Relaxed structures: Mg2CdZnO4

The amount of Bi in Mg2CdZnO4 was varied, by putting it in place of one Mg atom (site 2 of 2) in cells of 32 and 16 atoms. In each cell the atoms and the lattice relaxed.

Mg2CdZnO4 (Pm), relaxed in PBEsol (VASP):
{"group": "Pm", "cell": {"a": 5.314, "b": 3.323, "c": 5.841, "beta": 90.41}, "sites": [["Cd", "1b", 0, 0.5, 0.6604], ["Mg", "1a", 0.5039, 0, 0.8404], ["Mg", "1b", 0.5048, 0.5, 0.3278], ["O", "1a", 0.1365, 0, 0.8618], ["O", "1a", 0.6225, 0, 0.1683], ["O", "1b", 0.1305, 0.5, 0.3093], ["O", "1b", 0.5842, 0.5, 0.664], ["Zn", "1a", 0.9963, 0, 0.168]]}

Mg2CdZnO4 (Pm), relaxed in LDA (CP2K):
{"group": "Pm", "cell": {"a": 5.27, "b": 3.3, "c": 5.817, "beta": 90.44}, "sites": [["Cd", "1b", 0.001, 0.5, 0.6603], ["Mg", "1a", 0.5052, 0, 0.8405], ["Mg", "1b", 0.5056, 0.5, 0.3274], ["O", "1a", 0.1346, 0, 0.8631], ["O", "1a", 0.6235, 0, 0.1679], ["O", "1b", 0.128, 0.5, 0.309], ["O", "1b", 0.5845, 0.5, 0.6635], ["Zn", "1a", 0.9963, 0, 0.1685]]}

Bi substituting for Mg (site 2 of 2) in Mg2CdZnO4 (Pm), 12.5% Bi, relaxed in PBEsol (VASP):
32
Lattice="-5.3292 0 -5.8984 5.3846 0 -5.95 -5.3569 -6.7621 0.0258" pbc="T T T"
O -1.901 -3.163 -10.987
Zn -0.023 -0.051 -10.857
O -4.75 -5.072 -9.968
Bi -2.534 -5.072 -9.908
Mg -2.615 -1.629 -9.891
O -2.196 -1.743 -7.94
Cd 0.042 -1.697 -7.933
Cd -5.413 -5.072 -7.828
O -2.108 -5.072 -7.689
Mg -2.646 -0.071 -6.946
O -4.582 -6.761 -6.751
O -4.582 -3.382 -6.751
Mg -2.624 -3.35 -6.803
Mg 2.733 -0.031 -6.829
O 0.768 -3.353 -6.699
O -4.589 -0.028 -6.674
O -1.929 -0.218 -5.063
Zn 0.097 -0.05 -4.957
O -2.032 -6.737 -4.884
O -2.032 -3.406 -4.884
Zn -5.26 -3.331 -4.931
Zn -0.051 -3.33 -4.933
O -4.71 -5.072 -4.082
O -4.627 -1.671 -4.061
O 0.73 -1.71 -4.087
Mg -2.678 -5.072 -3.968
Mg -2.643 -1.752 -3.967
O -2.313 -5.072 -1.966
Cd 0.014 -1.684 -2.009
O -2.223 -1.638 -2.016
Cd -5.218 -5.072 -1.926
Mg -2.673 -3.31 -1.021

Bi substituting for Mg (site 2 of 2) in Mg2CdZnO4 (Pm), 12.5% Bi, relaxed in LDA (CP2K):
32
Lattice="-5.2853 0 -5.8812 5.3411 0 -5.9335 -5.3132 -6.7133 0.0261" pbc="T T T"
O -1.874 -3.13 -10.969
Zn -0.02 -0.048 -10.827
O -4.732 -5.035 -9.942
Bi -2.506 -5.035 -9.875
Mg -2.587 -1.619 -9.861
O -2.173 -1.734 -7.921
Cd 0.047 -1.684 -7.915
Cd -5.361 -5.035 -7.806
O -2.083 -5.035 -7.649
Mg -2.619 -0.07 -6.93
Mg -2.596 -3.323 -6.774
O 0.758 -0.002 -6.751
Mg 2.717 -0.034 -6.8
O -4.555 -3.355 -6.725
O 0.751 -3.328 -6.676
O -4.562 -0.029 -6.65
O -1.902 -0.227 -5.062
O -2.009 -6.69 -4.867
O -2.009 -3.38 -4.867
Zn -5.219 -3.305 -4.918
Zn -0.048 -3.308 -4.92
Zn 0.094 -0.051 -4.944
O -4.689 -5.035 -4.072
O -4.601 -1.658 -4.052
O 0.713 -1.699 -4.079
Mg -2.654 -5.035 -3.957
Mg -2.615 -1.737 -3.954
O -2.29 -5.035 -1.966
Cd 0.019 -1.672 -2.007
O -2.201 -1.622 -2.014
Cd -5.179 -5.035 -1.919
Mg -2.647 -3.286 -1.023

Bi substituting for Mg (site 2 of 2) in Mg2CdZnO4 (Pm), 25% Bi, relaxed in PBEsol (VASP):
16
Lattice="-5.398 -3.4362 0.0361 5.398 -3.4362 -0.0361 -0.0386 3.4362 6.0389" pbc="T T T"
O -2.001 -3.6 0.917
O 3.397 -3.272 0.881
Zn 0.012 -3.422 0.973
Zn 0.012 -0.014 0.973
O 0.655 -1.718 1.838
O 0.524 -5.154 1.896
Mg 2.681 -1.718 1.949
Bi -2.64 -1.718 2.025
Cd 0.116 -1.718 4.016
O 3.03 -1.718 3.977
Cd -0.109 1.718 4.075
O -2.181 -1.718 4.229
Mg 2.669 0.003 5.036
Mg -2.729 -0.003 5.072
O -4.686 -0.016 5.247
O 0.712 0.016 5.211
